Pt4O4SeS3 (P3m1)

This crystal was derived from PtOTe (P3m1; itself made from PtTe2 by substitution) by replacing Te by Se, then replacing 75% of the Se by S in an ordered pattern.

Method
The geometry is from rVV10 (our DFT code, 420 eV cutoff) under symmetry constraints. Single-point runs followed with the hybrid HSE06@PBE (GPAW) and LDA (GPAW).

Computing times, on virtual CPUs of a shared Intel Xeon (Granite Rapids) server
Method | k-points | One run
rVV10 (our DFT code) | 6×4×4 | not given
LDA (GPAW) | 6×4×4 | 3.6 min on 2 CPUs
HSE06@PBE (GPAW) | 3×3×3 | 4.9 min on 4 CPUs
One run is the wall time to compute the 12-atom cell from scratch, at fixed geometry with those k-points, plus any analysis of its bands, orbitals and charges, which differs between methods.

Spin-orbit coupling is left out of the properties listed below, though the crystal holds Pt. The formation energy's elemental references include the S8 molecule. The geometry comes from the rVV10 functional, which tends to make lattice constants too large, by up to about 3%.

Properties
Property | Method and value
Band gap (eV) | rVV10 gives 0.49, HSE06@PBE gives 1.11, LDA gives 0.40
Formation energy (eV/atom) | rVV10 gives −0.470
Volume per atom (Å³) | rVV10 gives 15.09
Bulk modulus (GPa) | rVV10 gives 81
Harmonic-mean electron mass (m_e) | rVV10 gives 0.557
Harmonic-mean hole mass (m_e) | rVV10 gives 0.59
Shear modulus (GPa) | rVV10 gives 46

In rVV10 the gap is indirect; the valence edge is mainly O p and S p.

Stability
At 0 K, rVV10 finds no imaginary vibration at the zone centre.

Structure
data_Pt4O4SeS3
_symmetry_space_group_name_H-M 'P3m1'
_symmetry_Int_Tables_number 156
_cell_length_a 6.872
_cell_length_b 6.872
_cell_length_c 4.43
_cell_angle_alpha 90
_cell_angle_beta 90
_cell_angle_gamma 120
loop_
_atom_site_label
_atom_site_fract_x
_atom_site_fract_y
_atom_site_fract_z
O1 0.1681 0.3361 0.2419
O2 0.6667 0.3333 0.2601
Se1 0.3333 0.6667 0.7005
S1 0.334 0.167 0.7471
Pt1 0.5013 0.0026 0.0174
Pt2 0 0 0.0203